Computed properties of In4Al2As3Sb3 (P3m1)

The starting structure is that of InSb (F-43m), with 1/2 of the Sb replaced by As and 1/3 of the In replaced by Al in one ordered arrangement.

How was it computed?
PBEsol: plane-wave DFT (VASP), gave the structure
PET-OMat-S: machine-learned potential, relaxed for itself

Computing times, on virtual CPUs of a shared server
Method | k-points | One run
PBEsol (VASP) | 7×7×1 | 2.1 min on 1 CPU
TPSS (VASP) | 7×7×1 | 26 min on 1 CPU
PET-OMat-S | n/a | under 1 s on 1 CPU
One run is the wall time to compute the 12-atom cell from scratch, at fixed geometry with those k-points, plus any analysis of its bands, orbitals and charges, which differs between methods.

Where are the atoms?
The crystal is trigonal (P3m1). Its primitive cell in fractional coordinates:
a, b, c = 4.377, 4.377, 21.412 Å; α, β, γ = 90°, 90°, 120°
Al 0.6667 0.3333 0.3306
Al 0.3333 0.6667 0.6784
As 0 0 0.1182
As 0.3333 0.6667 0.7931
As 0.6667 0.3333 0.9557
In 0 0 0.9949
In 0.3333 0.6667 0.1576
In 0 0 0.5066
In 0.6667 0.3333 0.8326
Sb 0.3333 0.6667 0.2899
Sb 0.6667 0.3333 0.4549
Sb 0 0 0.6375

What is known of its stability?
At 0 K, PET-OMat-S finds no imaginary vibration in a supercell of 48 atoms.

What does the calculation predict?
Formation energy (eV/atom): PBEsol gives −0.145, PET-OMat-S gives −0.183
Volume per atom (Å³): PBEsol gives 29.60, PET-OMat-S gives 30.90
Bulk modulus (GPa): PBEsol gives 52, PET-OMat-S gives 45

It has no band gap in PBEsol.